Relaxed structures: CaLaZn

One point defect at a time was put into CaLaZn: Ca vacancy; La-on-Ca antisite; Ca-on-Zn antisite. The perfect cell has 27 atoms. Its lattice was held, and the atoms relaxed.

A neutral Ca vacancy in CaLaZn (I4mm), 27-atom cell, relaxed in r2SCAN:
{"group": "I4mm", "cell": {"a": 10.987, "c": 13.703}, "sites": [["Ca", "8c", 0.1639, 0.1639, 0.5002], ["Ca", "8d", 0, 0.325, 0.9944], ["La", "2a", 0, 0, 0.7507], ["La", "8c", 0.1657, 0.1657, 0.2316], ["La", "8d", 0, 0.3358, 0.7256], ["Zn", "2a", 0, 0, 0.3611], ["Zn", "8c", 0.1727, 0.1727, 0.8609], ["Zn", "8d", 0, 0.3328, 0.3678]]}

A neutral Ca vacancy in CaLaZn (I4mm), 27-atom cell, relaxed in PBEsol:
{"group": "I4mm", "cell": {"a": 10.818, "c": 13.369}, "sites": [["Ca", "8c", 0.1654, 0.1654, 0.5019], ["Ca", "8d", 0, 0.3232, 0.9977], ["La", "2a", 0, 0, 0.7376], ["La", "8c", 0.1658, 0.1658, 0.2309], ["La", "8d", 0, 0.3368, 0.7247], ["Zn", "2a", 0, 0, 0.365], ["Zn", "8c", 0.1688, 0.1688, 0.8593], ["Zn", "8d", 0, 0.3345, 0.3683]]}

A neutral La-on-Ca antisite in CaLaZn (I4mm), 27-atom cell, relaxed in r2SCAN:
{"group": "I4mm", "cell": {"a": 10.987, "c": 13.703}, "sites": [["Ca", "8c", 0.1646, 0.1646, 0.5002], ["Ca", "8d", 0, 0.3365, 0.9977], ["La", "2a", 0, 0, 0.7437], ["La", "2a", 0, 0, 0.9786], ["La", "8c", 0.161, 0.161, 0.2246], ["La", "8d", 0, 0.3348, 0.7344], ["Zn", "2a", 0, 0, 0.366], ["Zn", "8c", 0.1771, 0.1771, 0.8658], ["Zn", "8d", 0, 0.3283, 0.3635]]}

A neutral La-on-Ca antisite in CaLaZn (I4mm), 27-atom cell, relaxed in PBEsol:
{"group": "I4mm", "cell": {"a": 10.818, "c": 13.369}, "sites": [["Ca", "8c", 0.1639, 0.1639, 0.5021], ["Ca", "8d", 0, 0.3366, 0.9998], ["La", "2a", 0, 0, 0.7443], ["La", "2a", 0, 0, 0.9855], ["La", "8c", 0.1624, 0.1624, 0.2215], ["La", "8d", 0, 0.3338, 0.7323], ["Zn", "2a", 0, 0, 0.3637], ["Zn", "8c", 0.1768, 0.1768, 0.8666], ["Zn", "8d", 0, 0.3281, 0.3626]]}

A neutral Ca-on-Zn antisite in CaLaZn (I4mm), 27-atom cell, relaxed in r2SCAN:
{"group": "I4mm", "cell": {"a": 10.987, "c": 13.703}, "sites": [["Ca", "2a", 0, 0, 0.0145], ["Ca", "2a", 0, 0, 0.3576], ["Ca", "8c", 0.1765, 0.1765, 0.5049], ["Ca", "8d", 0, 0.3377, 0.9929], ["La", "2a", 0, 0, 0.7268], ["La", "8c", 0.1836, 0.1836, 0.2259], ["La", "8d", 0, 0.333, 0.7288], ["Zn", "8c", 0.1582, 0.1582, 0.8693], ["Zn", "8d", 0, 0.3158, 0.3617]]}

A neutral Ca-on-Zn antisite in CaLaZn (I4mm), 27-atom cell, relaxed in PBEsol:
{"group": "I4mm", "cell": {"a": 10.818, "c": 13.369}, "sites": [["Ca", "2a", 0, 0, 0.0123], ["Ca", "2a", 0, 0, 0.3613], ["Ca", "8c", 0.1761, 0.1761, 0.5075], ["Ca", "8d", 0, 0.3372, 0.9955], ["La", "2a", 0, 0, 0.724], ["La", "8c", 0.1805, 0.1805, 0.2236], ["La", "8d", 0, 0.3344, 0.7278], ["Zn", "8c", 0.16, 0.16, 0.8671], ["Zn", "8d", 0, 0.3182, 0.3625]]}
